Relaxed structures: SnGeSe3

Sheets with different numbers of (0001) layers were taken from layered SnGeSe3, stacked as in the bulk. Indices refer to the conventional cell of the ordered crystal (P-31m). Each sheet stands free in vacuum, and its atoms and in-plane lattice relaxed.

SnGeSe3 (P-31m), relaxed in rev-vdW-DF2 (Quantum ESPRESSO) (doubtful: two programs disagree under rev-vdW-DF2):
{"group": "P-31m", "cell": {"a": 6.718, "c": 6.682}, "sites": [["Ge", "2e", 0, 0, 0.1804], ["Se", "6k", 0, 0.3389, 0.2818], ["Sn", "2c", "1/3", "2/3", 0]]}

A sheet of SnGeSe3 (P-31m), 1 layer, relaxed in r2SCAN+rVV10 (VASP):
10
Lattice="6.652 0 0 -3.326 5.7608 0 0 0 16.8034" pbc="T T F"
Se 2.259 0 6.529
Se -1.129 1.956 6.529
Se 2.197 3.804 6.529
Ge 0 0 7.205
Sn 3.326 1.92 8.402
Sn 0 3.841 8.402
Ge 0 0 9.598
Se 4.393 0 10.275
Se 1.129 1.956 10.275
Se -2.197 3.804 10.275

A sheet of SnGeSe3 (P-31m), 1 layer, relaxed in rev-vdW-DF2 (Quantum ESPRESSO):
10
Lattice="6.6851 0 0 -3.3426 5.7895 0 0 0 16.8034" pbc="T T F"
Se 2.27 0 6.521
Se -1.135 1.966 6.521
Se 2.207 3.823 6.521
Ge 0 0 7.197
Sn 3.343 1.93 8.402
Sn 0 3.86 8.402
Ge 0 0 9.606
Se 4.415 0 10.283
Se 1.135 1.966 10.283
Se -2.207 3.823 10.283

A sheet of SnGeSe3 (P-31m), 2 layers, relaxed in r2SCAN+rVV10 (VASP):
20
Lattice="6.6634 0 0 -3.3317 5.7706 0 0 0 23.511" pbc="T T F"
Se 2.257 0 6.499
Se -1.128 1.954 6.499
Se 2.203 3.816 6.499
Ge 0 0 7.178
Sn 3.332 1.924 8.367
Sn 0 3.847 8.367
Ge 0 0 9.572
Se 4.401 0 10.246
Se 1.131 1.959 10.246
Se -2.201 3.812 10.246
Se 2.262 0 13.265
Se -1.131 1.959 13.265
Se 2.201 3.812 13.265
Ge 0 0 13.939
Sn 3.332 1.924 15.144
Sn 0 3.847 15.144
Ge 0 0 16.333
Se 4.407 0 17.011
Se 1.128 1.954 17.011
Se -2.203 3.816 17.011

A sheet of SnGeSe3 (P-31m), 2 layers, relaxed in rev-vdW-DF2 (Quantum ESPRESSO):
20
Lattice="6.7022 0 0 -3.3511 5.8042 0 0 0 23.511" pbc="T T F"
Se 2.269 0 6.519
Se -1.135 1.965 6.519
Se 2.216 3.839 6.519
Ge 0 0 7.194
Sn 3.351 1.935 8.397
Sn 0 3.869 8.397
Ge 0 0 9.603
Se 4.429 0 10.283
Se 1.137 1.969 10.283
Se -2.214 3.835 10.283
Se 2.273 0 13.228
Se -1.137 1.969 13.228
Se 2.214 3.835 13.228
Ge 0 0 13.908
Sn 3.351 1.935 15.114
Sn 0 3.869 15.114
Ge 0 0 16.317
Se 4.433 0 16.992
Se 1.135 1.965 16.992
Se -2.216 3.839 16.992
